LiClF6 (R-3)

LiClF6 was derived from CsClF6 (R-3) by replacing Cs by Li.

Our DFT code relaxed the cell in PBEsol, with our DFT code's soft PAW datasets, plane waves to 420 eV, Gaussian smearing of 0.02 eV. A copy was also relaxed with the hybrid HSE06 (VASP) and the machine-learned potential PET-MAD-S 1.6.

Computing times, on virtual CPUs of a shared AMD EPYC server
Method | k-points | One run
PBEsol (our DFT code) | 6×6×6 | 17 s on 1 CPU
HSE06 (VASP) | 3×3×3 | not given
PET-MAD-S 1.6 | n/a | under 1 s on 1 CPU
One run is the wall time to compute the 8-atom cell from scratch, at fixed geometry with those k-points, plus any analysis of its bands, orbitals and charges, which differs between methods. Semilocal runs correct the energies, forces and stresses of HSE06 (VASP) for a coarse k-mesh, and a single run's time leaves them out.

The cell's proportions changed by 78% as it relaxed. A machine-learned potential finds that this structure, once disturbed, distorts and gains at least 50 meV per atom. Relaxed with PBEsol (VASP) in place of PBEsol (our DFT code), this cell has proportions that differ by 10%, so its geometry is uncertain. The HSE06 k-mesh is coarse, which can put its gap about 0.05 eV off.

{"space_group": "R-3 (No. 148, hexagonal axes)", "abc_angstrom": [9.433, 9.433, 5.294], "angles": [90, 90, 120], "sites": [["F", "18f", 0.173, 0.101, 0.2924], ["Cl", "3b", 0, 0, 0.5], ["Li", "3a", 0, 0, 0]]}

Li has 2 Cl at 2.65 and 6 F at 2.10 Å.

At 0 K, PBEsol finds it unstable, with imaginary vibration at the zone centre (down to 109i cm⁻¹).

Property | PBEsol | HSE06 | PET-MAD-S 1.6
Band gap (eV) | 3.15 | 4.46 | n/a
Formation energy (eV/atom) | −1.181 | −0.968 | −1.150
Volume per atom (Å³) | 17.00 | 14.51 | 13.29
Bulk modulus (GPa) | n/a | n/a | 13
Harmonic-mean hole mass (m_e) | 2.41 | 3.88 | n/a
Long-wavelength refractive index | 1.43 | n/a | n/a
Shear modulus (GPa) | n/a | n/a | 7

In PBEsol the gap is nearly direct; the valence edge is mainly F p; the conduction edge is mainly F p and Cl p. In VASP, PBEsol gives a volume per atom of 14.17 Å³ and a harmonic-mean hole mass of 4.03 m_e. VdW-DF3-opt1 in the program Quantum ESPRESSO has no result, as it relaxes the crystal to another structure. Local-orbital LDA in the program SIESTA has no result, as its relaxation didn't settle in 14 steps.